Relaxed structures: IrPtGe2

Biaxial strain was applied to IrPtGe2 in the (010) plane. Positive strain is tensile. Indices refer to the conventional cell of the ordered crystal (Pmc21). The atoms and the rest of the lattice relaxed, so that the only stress is the imposed one.

IrPtGe2 (Pmc21), -1.2% biaxial strain in the (010) plane, relaxed in PBE (VASP):
{"group": "Pmc2_1", "cell": {"a": 3.68, "b": 6.356, "c": 5.538}, "sites": [["Ge", "2a", 0, 0.3439, 0.1922], ["Ge", "2b", 0.5, 0.1746, 0.8142], ["Ir", "2b", 0.5, 0.4531, 0.4998], ["Pt", "2a", 0, 0.0531, 0.4939]]}

IrPtGe2 (Pmc21), -2.4% biaxial strain in the (010) plane, relaxed in PBE (VASP):
{"group": "Pmc2_1", "cell": {"a": 3.635, "b": 6.442, "c": 5.471}, "sites": [["Ge", "2a", 0, 0.3414, 0.1928], ["Ge", "2b", 0.5, 0.1772, 0.8136], ["Ir", "2b", 0.5, 0.4536, 0.4998], ["Pt", "2a", 0, 0.0517, 0.4937]]}

IrPtGe2 (Pmc21), -3.6% biaxial strain in the (010) plane, relaxed in PBE (VASP):
{"group": "Pmc2_1", "cell": {"a": 3.59, "b": 6.536, "c": 5.403}, "sites": [["Ge", "2a", 0, 0.3388, 0.1936], ["Ge", "2b", 0.5, 0.1797, 0.8128], ["Ir", "2b", 0.5, 0.4543, 0.5003], ["Pt", "2a", 0, 0.0502, 0.4933]]}

IrPtGe2 (Pmc21), -3.6% biaxial strain in the (010) plane, other dimensions held, relaxed in PBE (VASP):
{"group": "Pmc2_1", "cell": {"a": 3.59, "b": 6.275, "c": 5.403}, "sites": [["Ge", "2a", 0, 0.3406, 0.1865], ["Ge", "2b", 0.5, 0.176, 0.8187], ["Ir", "2b", 0.5, 0.4488, 0.4953], ["Pt", "2a", 0, 0.0547, 0.4995]]}
